Zn2Al3InSi2N8 (C2)

This crystal was modelled from ZnAl2GeN4 (I-42m) by replacing Ge by Si, then replacing 25% of the Al by In in an ordered pattern.

The geometry is from HSE06 (VASP, 520 eV cutoff) under symmetry constraints. Values from r2SCAN (VASP) and the machine-learned potential SevenNet-0+D3(BJ) follow a separate relaxation.

Computing times, on virtual CPUs of a shared Intel Xeon server
Method | k-points | One run
HSE06 (VASP) | 3×3×3 | 10 min on 16 CPUs
r2SCAN (VASP) | 5×5×4 | 3.4 min on 4 CPUs
DD-r2SCANH (VASP) | 3×3×2 | 3.5 min on 12 CPUs
SevenNet-0+D3(BJ) | n/a | under 1 s on 1 CPU
One run is the wall time to compute the 16-atom cell from scratch, at fixed geometry with those k-points, plus any analysis of its bands, orbitals and charges, which differs between methods. One run of DD-r2SCANH (VASP) leaves out the run for its permittivity. Semilocal runs correct the energies, forces and stresses of HSE06 (VASP) for a coarse k-mesh, and a single run's time leaves them out.

The HSE06 k-mesh is coarse, which can put its gap about 0.05 eV off.

data_Zn2Al3InSi2N8
_symmetry_space_group_name_H-M 'C2'
_symmetry_Int_Tables_number 5
_cell_length_a 6.355
_cell_length_b 8.611
_cell_length_c 6.364
_cell_angle_alpha 90
_cell_angle_beta 90.03
_cell_angle_gamma 90
loop_
_atom_site_label
_atom_site_fract_x
_atom_site_fract_y
_atom_site_fract_z
N1 0.229 0.8624 0.029
N2 0.2473 0.3796 0.5298
N3 0.0271 0.6336 0.2741
N4 0.0311 0.1241 0.75
In1 0 0.5008 0
Al1 0 0.0004 0.5
Al2 0 0.5004 0.5
Al3 0 0.9987 0
Zn1 0.2492 0.2501 0.256
Si1 0.2522 0.2501 0.7437

Al has 4 N at 1.85 to 1.93 Å; Zn has 4 N at 2.03 to 2.09 Å; In has 4 N at 2.09 to 2.10 Å.

Property | HSE06 | r2SCAN | SevenNet-0+D3(BJ)
Band gap (eV) | 4.07 | 3.20 | n/a
Formation energy (eV/atom) | −1.001 | −1.115 | −1.004
Volume per atom (Å³) | 10.88 | 10.90 | 11.01
Bulk modulus (GPa) | n/a | n/a | 195
Harmonic-mean electron mass (m_e) | n/a | 0.298 | n/a

In HSE06 the gap is nearly direct in this ordered cell.

At 0 K, SevenNet-0+D3(BJ) finds no imaginary vibration in a supercell of 64 atoms. Its HSE06 energy of mixing from ZnAl2SiN4 and ZnIn2SiN4 in the I-42m structure is +15 meV/atom.